Crystal record: Nb3AlN (Cmcm)

Nb3AlN was built from Ta3GaN (Cmcm) by replacing Ta by Nb, then replacing Ga by Al.

r2SCAN: meta-GGA DFT (our DFT code), gave the structure
HSEsol: hybrid DFT (our DFT code), relaxed for itself
PBEsol: plane-wave DFT (our DFT code), relaxed for itself

Computing times, on virtual CPUs of a shared AMD EPYC server
Method | k-points | One run
r2SCAN (our DFT code) | 11×11×4 | 79 s on 1 CPU
PBEsol (our DFT code) | 11×11×4 | 53 s on 1 CPU
SCAN+rVV10 (VASP) | 11×11×4 | not given
r2SCAN+SOC (our DFT code) | 11×11×4 | 1.9 min on 2 CPUs
HSEsol (our DFT code) | 10×10×4 | 2 min on 8 CPUs
One run is the wall time to compute the 10-atom cell from scratch, at fixed geometry with those k-points, plus any analysis of its bands, orbitals and charges, which differs between methods.

HSEsol tends to make a metal's bands too wide and its moments too large, so a GGA is often nearer to measurement. HSEsol is HSE06's screened hybrid on PBEsol in place of PBE. The density of states is a broadened average over interpolated bands, and can be 20% or more from the value at the Fermi level itself.

The crystal is orthorhombic (Cmcm). Its primitive cell in JSON:
{"lattice_angstrom": [[1.625, -5.3555, 0.0], [1.625, 5.3555, 0.0], [0.0, 0.0, 8.4318]], "species": ["N", "N", "Al", "Al", "Nb", "Nb", "Nb", "Nb", "Nb", "Nb"], "fractional": [[0.0, 0.0, 0.0], [0.0, 0.0, 0.5], [0.2558, 0.7442, 0.25], [0.7442, 0.2558, 0.75], [0.9567, 0.0433, 0.25], [0.0433, 0.9567, 0.75], [0.6326, 0.3674, 0.0472], [0.3674, 0.6326, 0.9528], [0.3674, 0.6326, 0.5472], [0.6326, 0.3674, 0.4528]]}

At 0 K, PBEsol finds no imaginary vibration at the zone centre.

Property | r2SCAN | HSEsol | PBEsol
Formation energy (eV/atom) | −0.764 | n/a | −0.747
Volume per atom (Å³) | 14.68 | 14.22 | 14.43
Bulk modulus (GPa) | 209 | n/a | 208
Density of states at E_F (states/eV per atom) | 0.53 | 0.41 | 0.58
Shear modulus (GPa) | 95 | n/a | 95
Debye temperature from elasticity (K) | 491 | n/a | 490

It has no band gap in r2SCAN, and the states at the Fermi level are mainly Nb d. It has none in HSEsol either.